Crystal record: AuSn4Sb2 (C2/m)

The starting structure is a calculated one from the Alexandria database (agm005850559).

Structure relaxed by r2SCAN in the program VASP. Relaxed separately: PBEsol (VASP) and the machine-learned potential PET-OMAD-S.

Computing times, on virtual CPUs of a shared Intel Xeon server
Method | k-points | One run
r2SCAN (VASP) | 10×10×5 | not given
r2SCAN (GPAW) | 10×10×5 | 11 min on 8 CPUs
PBEsol (VASP) | 10×10×5 | not given
OFR2 (VASP) | 10×10×5 | not given
v2-sregTM (VASP) | 10×10×5 | not given
PET-OMAD-S | n/a | under 1 s on 1 CPU
One run is the wall time to compute the 7-atom cell from scratch, at fixed geometry with those k-points, plus any analysis of its bands, orbitals and charges, which differs between methods.

The density of states is a broadened average over interpolated bands, and can be 20% or more from the value at the Fermi level itself.

data_AuSn4Sb2
_symmetry_space_group_name_H-M 'C2/m'
_symmetry_Int_Tables_number 12
_cell_length_a 12.892
_cell_length_b 4.26
_cell_length_c 7.932
_cell_angle_alpha 90
_cell_angle_beta 109.82
_cell_angle_gamma 90
loop_
_atom_site_label
_atom_site_fract_x
_atom_site_fract_y
_atom_site_fract_z
Sn1 0.1265 0 0.3461
Sn2 0.3524 0 0.0281
Sb1 0.3627 0 0.4054
Au1 0 0 0

Method | Formation energy (eV/atom) | Volume per atom (Å³) | Bulk modulus (GPa) | Density of states at E_F (states/eV per atom)
r2SCAN | 0.051 | 29.27 | n/a | 0.37
PBEsol | −0.001 | 28.03 | n/a | 0.44
PET-OMAD-S | 0.001 | 27.94 | 38 | n/a

It has no band gap in r2SCAN.

At 0 K, PET-OMAD-S finds no imaginary vibration in a supercell of 56 atoms. In r2SCAN it is unstable against its elements.